Triclinic SrAu2BiF8 from first principles

This crystal was modelled from SrAg2BiF8 (P-1) by replacing Ag by Au.

VASP relaxed the cell in r2SCAN, with PBE PAW potentials (F, Sr_sv, Au, Bi_d), a 520 eV cutoff, Gaussian smearing of 0.1 eV. A copy was also relaxed with PBEsol (GPAW) and the machine-learned potential SevenNet-l3i5.

Computing times, on virtual CPUs of a shared Intel Xeon server
Method | k-points | One run
r2SCAN (VASP) | 8×6×4 | not given
r2SCAN (GPAW) | 8×6×4 | 7.5 min on 8 CPUs
PBEsol (GPAW) | 8×6×4 | 3.4 min on 8 CPUs
SevenNet-l3i5 | n/a | under 1 s on 1 CPU
One run is the wall time to compute the 12-atom cell from scratch, at fixed geometry with those k-points, plus any analysis of its bands, orbitals and charges, which differs between methods.

A machine-learned potential finds that this structure, once disturbed, distorts and gains at least 25 meV per atom. The density of states is a broadened average over interpolated bands, and can be 20% or more from the value at the Fermi level itself.

The crystal is triclinic (P-1). Its primitive cell in fractional coordinates:
a, b, c = 4.233, 5.863, 7.921 Å; α, β, γ = 80.92°, 89.81°, 87.3°
F 0.0324 0.7661 0.7647
F 0.9676 0.2339 0.2353
F 0.036 0.7601 0.2984
F 0.964 0.2399 0.7016
F 0.4779 0.2184 0.4526
F 0.5221 0.7816 0.5474
F 0.4824 0.233 0.9506
F 0.5176 0.767 0.0494
Sr 0 0 0
Au 0.4968 0.4969 0.2501
Au 0.5032 0.5031 0.7499
Bi 0 0 0.5

Method | Formation energy (eV/atom) | Volume per atom (Å³) | Bulk modulus (GPa) | Density of states within 0.4 eV of E_F (states/eV per atom)
r2SCAN | −2.181 | 16.16 | n/a | 0.43
PBEsol | −1.944 | 16.08 | n/a | 0.43
SevenNet-l3i5 | −2.083 | 17.25 | 33 | n/a

It has no band gap in r2SCAN, and the states at the Fermi level are mainly Au d and F p. The hybrid HSE06 in the program VASP has no result, as it failed a test of convergence.

At 0 K, SevenNet-l3i5 finds it unstable, with imaginary vibration in a supercell of 48 atoms (down to 53i cm⁻¹).